Crystal record: BaRh3Ni2 (P6/mmm)

The starting structure is a calculated one from the Alexandria database (agm002296558).

Our DFT code relaxed the cell in PBEsol, with our DFT code's soft PAW datasets, plane waves to 420 eV, Gaussian smearing of 0.1 eV. A copy was also relaxed with the hybrid HSE06 (our DFT code), the machine-learned potential PET-OMat-S and r2SCAN (our DFT code).

Computing times, on virtual CPUs of a shared AMD EPYC server
Method | k-points | One run
PBEsol (our DFT code) | 9×9×10 | 39 s on 1 CPU
r2SCAN (our DFT code) | 9×9×10 | 42 s on 1 CPU
HSE06 (our DFT code) | 7×7×8 | 98 s on 6 CPUs
RPA@r2SCAN (VASP) | n/a | not given
PET-OMat-S | n/a | under 1 s on 1 CPU
PBEsol+DMFT (w2dynamics) | 12×10×10 | not given
One run is the wall time to compute the 6-atom cell from scratch, at fixed geometry with those k-points, plus any analysis of its bands, orbitals and charges, which differs between methods. The RPA's time for a cell covers about twenty starts of its program, on the primitive cell and several k-meshes, which count as one run. DMFT's k-points and times are for primitive cells, which can have fewer atoms, and one run covers its bands and all the iterations of its loop.

The properties listed below are for a state with no moment on Ni. HSE06 tends to make a metal's bands too wide and its moments too large, so a GGA is often nearer to measurement. The density of states is a broadened average over interpolated bands, and can be 20% or more from the value at the Fermi level itself.

data_BaRh3Ni2
_symmetry_space_group_name_H-M 'P6/mmm'
_symmetry_Int_Tables_number 191
_cell_length_a 5.345
_cell_length_b 5.345
_cell_length_c 3.959
_cell_angle_alpha 90
_cell_angle_beta 90
_cell_angle_gamma 120
loop_
_atom_site_label
_atom_site_fract_x
_atom_site_fract_y
_atom_site_fract_z
Ni1 0.3333 0.6667 0
Rh1 0 0.5 0.5
Ba1 0 0 0

At 0 K, PBEsol finds no imaginary vibration at the zone centre, though PET-OMat-S finds it unstable, with imaginary vibration in a supercell of 48 atoms (down to 42i cm⁻¹). In PBEsol it is unstable against its elements. The RPA's numerical error is about 5 meV per atom in a crystal with a clear gap and 15 in one without, or at times three times that, so it doesn't resolve smaller differences. Its formation energies count from magnetic elements whose own energies can be 0.1 to 0.2 eV per atom off. In RPA@r2SCAN (VASP), at the PBEsol geometry and so with some strain energy, this crystal's formation energy from the elements is 0.015 eV/atom.

Property | PBEsol | HSE06 | PET-OMat-S | r2SCAN
Formation energy (eV/atom) | 0.028 | 0.020 | 0.030 | 0.003
Volume per atom (Å³) | 16.33 | 16.59 | 17.23 | 16.74
Bulk modulus (GPa) | 153 | n/a | 122 | 144
Density of states at E_F (states/eV per atom) | 1.25 | 0.72 | n/a | 1.13
Shear modulus (GPa) | 64 | n/a | 49 | 60
Debye temperature from elasticity (K) | 340 | n/a | 300 | 331
Highest phonon at Γ (cm⁻¹) | 274 | n/a | 247 | 260

It has no band gap in PBEsol, and the states at the Fermi level are mainly Rh d and Ni d. It has none in HSE06 either. Dynamical mean-field theory (PBEsol+DMFT in w2dynamics; U = 8.5 eV and J = 0.93 eV on Ni d; U = 4.5 eV and J = 0.67 eV on Rh d) describes the paramagnet at 600 K. Such results depend on U and J. The paramagnet is a Fermi liquid. It has a mass enhancement of 1.5 and no large unscreened d moment.